Tetragonal Au2HgSnSe4 from first principles

Au2HgSnSe4 was built from Cu2HgSnSe4 (I-42m) by replacing Cu by Au.

Method
Structure relaxed by PBEsol in the program VASP. Relaxed separately: the machine-learned potential MACE-MPA-0.

Computing times, on virtual CPUs of a shared server
Method | k-points | One run
PBEsol (VASP) | 6×6×6 | 2.6 min on 1 CPU
TPSS (VASP) | 6×6×6 | 13 min on 2 CPUs
MACE-MPA-0 | n/a | under 1 s on 1 CPU
One run is the wall time to compute the 8-atom cell from scratch, at fixed geometry with those k-points, plus any analysis of its bands, orbitals and charges, which differs between methods.

A machine-learned potential finds that this structure, once disturbed, distorts and gains at least 55 meV per atom.

Structure
data_Au2HgSnSe4
_symmetry_space_group_name_H-M 'I-42m'
_symmetry_Int_Tables_number 121
_cell_length_a 6.058
_cell_length_b 6.058
_cell_length_c 11.874
_cell_angle_alpha 90
_cell_angle_beta 90
_cell_angle_gamma 90
loop_
_atom_site_label
_atom_site_fract_x
_atom_site_fract_y
_atom_site_fract_z
Au1 0 0.5 0.25
Se1 0.256 0.256 0.1317
Sn1 0 0 0.5
Hg1 0 0 0

Sn has 4 Se at 2.61 Å; Hg has 4 Se at 2.69 Å; Au has 4 Se at 2.56 Å.

Stability
At 0 K, MACE-MPA-0 finds a vibration that is very soft or unstable.

Properties
Property | PBEsol | MACE-MPA-0
Formation energy (eV/atom) | −0.103 | −0.151
Volume per atom (Å³) | 27.24 | 28.94

It has no band gap in PBEsol. Local-orbital vdW-DF-C09 in the program SIESTA disagrees on the formation energy, giving 0.039 eV/atom.